Relaxed structures: AgCuAl2Te4

Films of AgCuAl2Te4 with (100) faces were cut to different thicknesses. Each has the bulk's composition, and bare surfaces. Indices refer to the conventional cell of the ordered crystal (I-42m). On the tetragonal axes of the simpler crystal in which Cu and Ag aren't told apart, (100) is of the type {110}. The in-plane lattice was held at the bulk's, and all atoms relaxed.

The (100) surface of AgCuAl2Te4 (I-42m), 6.1 Å film, relaxed in HSE06:
16
Lattice="6.0852 0 0 0 12.5858 0 0 0 18.9181" pbc="T T F"
Te 1.566 1.579 6.099
Te 4.519 11.007 6.099
Cu 3.043 0 7.475
Al 0.634 2.501 8.136
Al 5.451 10.085 8.136
Ag 3.043 6.293 8.739
Te 4.397 1.794 9.192
Te 1.688 10.792 9.192
Te 1.355 4.499 9.726
Te 4.731 8.086 9.726
Ag 0 0 10.179
Al 3.677 3.792 10.782
Al 2.408 8.793 10.782
Cu 0 6.293 11.443
Te 4.609 4.714 12.82
Te 1.476 7.872 12.82

The (100) surface of AgCuAl2Te4 (I-42m), 6.1 Å film, relaxed in PBEsol:
16
Lattice="6.0682 0 0 0 12.2951 0 0 0 18.9181" pbc="T T F"
Te 1.607 1.408 6.035
Te 4.461 10.887 6.035
Cu 3.034 0 7.611
Al 0.755 2.332 8.125
Al 5.313 9.963 8.125
Te 4.332 1.906 9.002
Te 1.736 10.389 9.002
Ag 3.034 6.148 9.386
Ag 0 0 9.532
Te 1.298 4.242 9.916
Te 4.77 8.054 9.916
Al 3.789 3.815 10.793
Al 2.279 8.48 10.793
Cu 0 6.148 11.307
Te 4.641 4.74 12.883
Te 1.427 7.555 12.883

The (100) surface of AgCuAl2Te4 (I-42m), 6.1 Å film, relaxed in r2SCAN:
16
Lattice="6.0906 0 0 0 12.481 0 0 0 18.9181" pbc="T T F"
Te 1.58 1.511 6.09
Te 4.51 10.97 6.09
Cu 3.045 0 7.542
Al 0.618 2.415 8.133
Al 5.472 10.066 8.133
Ag 3.045 6.24 8.998
Te 4.335 1.814 9.153
Te 1.756 10.667 9.153
Te 1.29 4.426 9.766
Te 4.801 8.055 9.766
Ag 0 0 9.92
Al 3.664 3.825 10.785
Al 2.427 8.655 10.785
Cu 0 6.24 11.376
Te 4.626 4.73 12.828
Te 1.465 7.751 12.828

The (100) surface of AgCuAl2Te4 (I-42m), 9.1 Å film, relaxed in HSE06:
24
Lattice="6.0852 0 0 0 12.5858 0 0 0 21.9544" pbc="T T F"
Te 1.543 1.612 6.201
Te 4.542 10.974 6.201
Cu 3.043 0 7.558
Al 0.429 2.454 8.181
Al 5.656 10.132 8.181
Ag 3.043 6.293 8.328
Te 4.383 1.538 9.355
Te 1.702 11.047 9.355
Te 1.376 4.594 9.504
Te 4.709 7.992 9.504
Ag 0 0 10.977
Al 3.043 3.141 10.977
Cu 0 6.293 10.977
Al 3.043 9.445 10.977
Te 4.709 4.594 12.45
Te 1.376 7.992 12.45
Te 1.702 1.538 12.6
Te 4.383 11.047 12.6
Ag 3.043 6.293 13.626
Al 5.656 2.454 13.773
Al 0.429 10.132 13.773
Cu 3.043 0 14.397
Te 4.542 1.612 15.753
Te 1.543 10.974 15.753

The (100) surface of AgCuAl2Te4 (I-42m), 9.1 Å film, relaxed in PBEsol:
24
Lattice="6.0682 0 0 0 12.2951 0 0 0 21.9544" pbc="T T F"
Te 1.582 1.503 6.203
Te 4.486 10.793 6.203
Cu 3.034 0 7.641
Al 0.467 2.296 8.215
Al 5.601 9.999 8.215
Ag 3.034 6.148 8.47
Te 4.354 1.451 9.357
Te 1.714 10.844 9.357
Te 1.322 4.498 9.51
Te 4.746 7.797 9.51
Ag 0 0 10.977
Al 3.034 3.09 10.977
Cu 0 6.148 10.977
Al 3.034 9.205 10.977
Te 4.746 4.498 12.444
Te 1.322 7.797 12.444
Te 1.714 1.451 12.597
Te 4.354 10.844 12.597
Ag 3.034 6.148 13.484
Al 5.601 2.296 13.739
Al 0.467 9.999 13.739
Cu 3.034 0 14.313
Te 4.486 1.503 15.752
Te 1.582 10.793 15.752

The (100) surface of AgCuAl2Te4 (I-42m), 9.1 Å film, relaxed in r2SCAN:
24
Lattice="6.0906 0 0 0 12.481 0 0 0 21.9544" pbc="T T F"
Te 1.582 1.568 6.2
Te 4.509 10.913 6.2
Cu 3.045 0 7.614
Al 0.428 2.419 8.161
Al 5.662 10.062 8.161
Ag 3.045 6.24 8.389
Te 4.384 1.514 9.345
Te 1.706 10.967 9.345
Te 1.35 4.566 9.504
Te 4.74 7.915 9.504
Ag 0 0 10.977
Al 3.045 3.126 10.977
Cu 0 6.24 10.977
Al 3.045 9.355 10.977
Te 4.74 4.566 12.45
Te 1.35 7.915 12.45
Te 1.706 1.514 12.609
Te 4.384 10.967 12.609
Ag 3.045 6.24 13.566
Al 5.662 2.419 13.793
Al 0.428 10.062 13.793
Cu 3.045 0 14.341
Te 4.509 1.568 15.755
Te 1.582 10.913 15.755

The (100) surface of AgCuAl2Te4 (I-42m), 12.1 Å film, relaxed in HSE06:
32
Lattice="6.0852 0 0 0 12.5858 0 0 0 24.9907" pbc="T T F"
Te 1.52 1.615 6.171
Te 4.565 10.971 6.171
Cu 3.043 0 7.483
Al 0.477 2.465 8.187
Al 5.609 10.121 8.187
Ag 3.043 6.293 8.392
Te 4.372 1.572 9.284
Te 1.713 11.014 9.284
Te 1.411 4.561 9.567
Te 4.674 8.025 9.567
Ag 0 0 10.795
Al 3.151 3.138 11.016
Cu 0 6.293 10.994
Al 2.934 9.448 11.016
Te 1.602 1.564 12.504
Te 4.644 4.728 12.486
Te 1.441 7.857 12.486
Te 4.483 11.021 12.504
Cu 3.043 0 13.997
Al 0.108 3.155 13.975
Al 5.977 9.431 13.975
Ag 3.043 6.293 14.196
Te 4.453 1.732 15.424
Te 1.632 10.854 15.424
Te 1.33 4.721 15.707
Te 4.755 7.865 15.707
Ag 0 0 16.599
Al 3.519 3.828 16.804
Al 2.566 8.758 16.804
Cu 0 6.293 17.508
Te 4.563 4.678 18.82
Te 1.522 7.908 18.82

The (100) surface of AgCuAl2Te4 (I-42m), 12.1 Å film, relaxed in PBEsol:
32
Lattice="6.0682 0 0 0 12.2951 0 0 0 24.9907" pbc="T T F"
Te 1.508 1.504 6.207
Te 4.561 10.792 6.207
Cu 3.034 0 7.537
Al 0.53 2.233 8.32
Al 5.539 10.063 8.32
Ag 3.034 6.148 8.672
Te 4.259 1.555 9.252
Te 1.809 10.74 9.252
Te 1.304 4.459 9.628
Te 4.764 7.836 9.628
Ag 0 0 10.561
Al 3.09 3.102 11.063
Cu 0 6.148 11.088
Al 2.978 9.193 11.063
Te 1.529 1.437 12.438
Te 4.539 10.858 12.438
Te 4.563 4.71 12.553
Te 1.505 7.585 12.553
Cu 3.034 0 13.902
Al 0.056 3.045 13.928
Al 6.012 9.25 13.928
Ag 3.034 6.148 14.429
Te 4.338 1.689 15.363
Te 1.73 10.606 15.363
Te 1.225 4.592 15.739
Te 4.843 7.703 15.739
Ag 0 0 16.319
Al 3.564 3.915 16.671
Al 2.505 8.38 16.671
Cu 0 6.148 17.454
Te 4.542 4.644 18.784
Te 1.526 7.651 18.784

The (100) surface of AgCuAl2Te4 (I-42m), 12.1 Å film, relaxed in r2SCAN:
32
Lattice="6.0906 0 0 0 12.481 0 0 0 24.9907" pbc="T T F"
Te 1.551 1.569 6.165
Te 4.54 10.912 6.165
Cu 3.045 0 7.531
Al 0.468 2.425 8.166
Al 5.623 10.056 8.166
Ag 3.045 6.24 8.49
Te 4.357 1.555 9.264
Te 1.733 10.926 9.264
Te 1.366 4.528 9.571
Te 4.725 7.953 9.571
Ag 0 0 10.748
Al 3.134 3.119 11.016
Cu 0 6.24 11.009
Al 2.957 9.362 11.016
Te 1.59 1.523 12.504
Te 4.635 4.717 12.487
Te 1.455 7.764 12.487
Te 4.501 10.958 12.504
Cu 3.045 0 13.981
Al 0.088 3.122 13.975
Al 6.002 9.359 13.975
Ag 3.045 6.24 14.243
Te 4.411 1.713 15.42
Te 1.68 10.768 15.42
Te 1.312 4.686 15.727
Te 4.779 7.795 15.727
Ag 0 0 16.5
Al 3.513 3.816 16.825
Al 2.577 8.665 16.825
Cu 0 6.24 17.46
Te 4.596 4.671 18.826
Te 1.494 7.81 18.826

The (100) surface of AgCuAl2Te4 (I-42m), 15.2 Å film, relaxed in HSE06:
40
Lattice="6.0852 0 0 0 12.5858 0 0 0 28.027" pbc="T T F"
Te 1.514 1.61 6.177
Te 4.571 10.976 6.177
Cu 3.043 0 7.492
Al 0.456 2.454 8.187
Al 5.629 10.131 8.187
Ag 3.043 6.293 8.358
Te 4.365 1.55 9.304
Te 1.72 11.036 9.304
Te 1.413 4.561 9.539
Te 4.672 8.024 9.539
Ag 0 0 10.838
Cu 0 6.293 10.947
Al 3.114 3.121 11.014
Al 2.972 9.464 11.014
Te 4.66 4.703 12.436
Te 1.426 7.882 12.436
Te 1.58 1.583 12.548
Te 4.505 11.003 12.548
Cu 3.043 0 14.014
Al 0 3.122 14.014
Ag 3.043 6.293 14.014
Al 0 9.463 14.014
Te 4.505 1.583 15.479
Te 1.58 11.003 15.479
Te 1.426 4.703 15.591
Te 4.66 7.882 15.591
Al 2.972 3.121 17.013
Al 3.114 9.464 17.013
Cu 0 6.293 17.08
Ag 0 0 17.189
Te 4.672 4.561 18.488
Te 1.413 8.024 18.488
Te 1.72 1.55 18.723
Te 4.365 11.036 18.723
Ag 3.043 6.293 19.669
Al 5.629 2.454 19.84
Al 0.456 10.131 19.84
Cu 3.043 0 20.535
Te 4.571 1.61 21.85
Te 1.514 10.976 21.85

The (100) surface of AgCuAl2Te4 (I-42m), 15.2 Å film, relaxed in PBEsol:
40
Lattice="6.0682 0 0 0 12.2951 0 0 0 28.027" pbc="T T F"
Te 1.528 1.502 6.194
Te 4.541 10.793 6.194
Cu 3.034 0 7.558
Al 0.509 2.263 8.273
Al 5.56 10.032 8.273
Ag 3.034 6.148 8.567
Te 4.299 1.492 9.286
Te 1.769 10.803 9.286
Te 1.349 4.454 9.585
Te 4.719 7.841 9.585
Ag 0 0 10.731
Al 3.086 3.054 11.048
Cu 0 6.148 10.981
Al 2.982 9.241 11.048
Te 1.559 1.466 12.536
Te 4.649 4.632 12.455
Te 1.419 7.663 12.455
Te 4.509 10.829 12.536
Cu 3.034 0 14.014
Al 0 3.022 14.014
Ag 3.034 6.148 14.014
Al 0 9.274 14.014
Te 4.509 1.466 15.491
Te 1.559 10.829 15.491
Te 1.419 4.632 15.572
Te 4.649 7.663 15.572
Al 2.982 3.054 16.979
Cu 0 6.148 17.046
Al 3.086 9.241 16.979
Ag 0 0 17.296
Te 4.719 4.454 18.442
Te 1.349 7.841 18.442
Te 1.769 1.492 18.741
Te 4.299 10.803 18.741
Ag 3.034 6.148 19.46
Al 5.56 2.263 19.754
Al 0.509 10.032 19.754
Cu 3.034 0 20.469
Te 4.541 1.502 21.833
Te 1.528 10.793 21.833

The (100) surface of AgCuAl2Te4 (I-42m), 15.2 Å film, relaxed in r2SCAN:
40
Lattice="6.0906 0 0 0 12.481 0 0 0 28.027" pbc="T T F"
Te 1.555 1.566 6.166
Te 4.536 10.915 6.166
Cu 3.045 0 7.545
Al 0.455 2.416 8.16
Al 5.636 10.065 8.16
Ag 3.045 6.24 8.439
Te 4.363 1.529 9.285
Te 1.727 10.952 9.285
Te 1.377 4.528 9.538
Te 4.713 7.953 9.538
Ag 0 0 10.815
Al 3.107 3.099 11.008
Cu 0 6.24 10.951
Al 2.983 9.382 11.008
Te 4.665 4.683 12.429
Te 1.425 7.798 12.429
Te 1.586 1.546 12.55
Te 4.505 10.935 12.55
Cu 3.045 0 14.014
Al 0 3.094 14.014
Ag 3.045 6.24 14.014
Al 0 9.387 14.014
Te 4.505 1.546 15.477
Te 1.586 10.935 15.477
Te 1.425 4.683 15.598
Te 4.665 7.798 15.598
Al 2.983 3.099 17.019
Al 3.107 9.382 17.019
Cu 0 6.24 17.076
Ag 0 0 17.212
Te 4.713 4.528 18.489
Te 1.377 7.953 18.489
Te 1.727 1.529 18.742
Te 4.363 10.952 18.742
Ag 3.045 6.24 19.588
Al 5.636 2.416 19.867
Al 0.455 10.065 19.867
Cu 3.045 0 20.482
Te 4.536 1.566 21.861
Te 1.555 10.915 21.861
